Relaxed structures: SrZn2Ag

Films of SrZn2Ag with (110) faces were cut to different thicknesses. Each has the bulk's composition, and bare surfaces. Indices refer to the conventional cell of the ordered crystal (P4/mmm). The in-plane lattice was held at the bulk's, and all atoms relaxed.

The (110) surface of SrZn2Ag (P4/mmm), 4.9 Å film, relaxed in PBEsol:
8
Lattice="7.0238 0 0 0 4.8596 0 0 0 15.4299" pbc="T T F"
Sr 3.512 2.43 6.142
Ag 0 2.43 6.317
Zn 1.285 0 6.712
Zn 5.739 0 6.712
Zn 1.285 2.43 8.718
Zn 5.739 2.43 8.718
Ag 0 0 9.113
Sr 3.512 0 9.288

The (110) surface of SrZn2Ag (P4/mmm), 7.3 Å film, relaxed in PBEsol:
12
Lattice="7.0238 0 0 0 4.8596 0 0 0 17.8597" pbc="T T F"
Sr 3.512 2.43 6.033
Zn 1.277 0 6.523
Zn 5.747 0 6.523
Ag 0 2.43 6.665
Ag 0 0 8.93
Sr 3.512 0 8.93
Zn 1.434 2.43 8.93
Zn 5.59 2.43 8.93
Ag 0 2.43 11.195
Zn 1.277 0 11.336
Zn 5.747 0 11.336
Sr 3.512 2.43 11.827

The (110) surface of SrZn2Ag (P4/mmm), 9.7 Å film, relaxed in PBEsol:
16
Lattice="7.0238 0 0 0 4.8596 0 0 0 20.2896" pbc="T T F"
Sr 3.512 2.43 6.005
Ag 0 2.43 6.327
Zn 1.256 0 6.709
Zn 5.767 0 6.709
Zn 1.367 2.43 8.616
Zn 5.657 2.43 8.616
Sr 3.512 0 8.936
Ag 0 0 9.297
Ag 0 2.43 10.993
Sr 3.512 2.43 11.353
Zn 1.367 0 11.674
Zn 5.657 0 11.674
Zn 1.256 2.43 13.58
Zn 5.767 2.43 13.58
Ag 0 0 13.963
Sr 3.512 0 14.284

The (110) surface of SrZn2Ag (P4/mmm), 12.1 Å film, relaxed in PBEsol:
20
Lattice="7.0238 0 0 0 4.8596 0 0 0 22.7195" pbc="T T F"
Sr 3.512 2.43 6.011
Zn 1.254 0 6.552
Zn 5.769 0 6.552
Ag 0 2.43 6.574
Sr 3.512 0 8.83
Zn 1.365 2.43 8.864
Zn 5.659 2.43 8.864
Ag 0 0 9.085
Zn 1.373 0 11.36
Zn 5.651 0 11.36
Ag 0 2.43 11.36
Sr 3.512 2.43 11.36
Ag 0 0 13.634
Sr 3.512 0 13.89
Zn 1.365 2.43 13.855
Zn 5.659 2.43 13.855
Ag 0 2.43 16.146
Zn 1.254 0 16.167
Zn 5.769 0 16.167
Sr 3.512 2.43 16.708
